Crystal record: Pd4In3GaSn4 (P-43m)

Pd4In3GaSn4 was modelled from PdAl2 (Fm-3m) by replacing 50% of the Al by Sn in an ordered pattern, then replacing Al by In, then replacing 25% of the In by Ga in an ordered pattern.

We optimised the atoms and lattice with plane-wave r2SCAN, keeping the symmetry. For comparison we relaxed it with the hybrid HSE06, PBEsol and the machine-learned potential PET-OMat-S.

Computing times, on virtual CPUs of a shared Intel Xeon server
Method | k-points | One run
r2SCAN | 5×5×5 | 88 s on 1 CPU
PBEsol | 5×5×5 | 42 s on 1 CPU
HSE06 | 5×5×5 | 79 s on 8 CPUs
PET-OMat-S | n/a | under 1 s on 1 CPU
One run is the wall time to compute the 12-atom cell from scratch, at fixed geometry with those k-points, plus any analysis of its bands, orbitals and charges, which differs between methods.

HSE06 tends to make a metal's bands too wide and its moments too large, so a GGA is often nearer to measurement. The density of states is a broadened average over interpolated bands, and can be 20% or more from the value at the Fermi level itself.

{"space_group": "P-43m (No. 215)", "abc_angstrom": [6.378, 6.378, 6.378], "angles": [90, 90, 90], "sites": [["Sn", "1b", 0.5, 0.5, 0.5], ["Sn", "3d", 0, 0, 0.5], ["Ga", "1a", 0, 0, 0], ["In", "3c", 0, 0.5, 0.5], ["Pd", "4e", 0.2428, 0.2428, 0.7572]]}

At 0 K, r2SCAN finds no imaginary vibration at the zone centre. Its r2SCAN energy of mixing from PdInSn and PdGaSn in the F-43m structure is +5 meV/atom.

Method | Formation energy (eV/atom) | Volume per atom (Å³) | Bulk modulus (GPa) | Density of states within 0.4 eV of E_F (states/eV per atom)
r2SCAN | −0.417 | 21.62 | n/a | 0.36
HSE06 | −0.505 | 21.58 | 89 | 0.33
PBEsol | −0.435 | 21.28 | 93 | 0.37
PET-OMat-S | −0.422 | 22.46 | 74 | n/a

It has no band gap in r2SCAN, and the states at the Fermi level are mainly Sn p and In p. It has none in HSE06 either.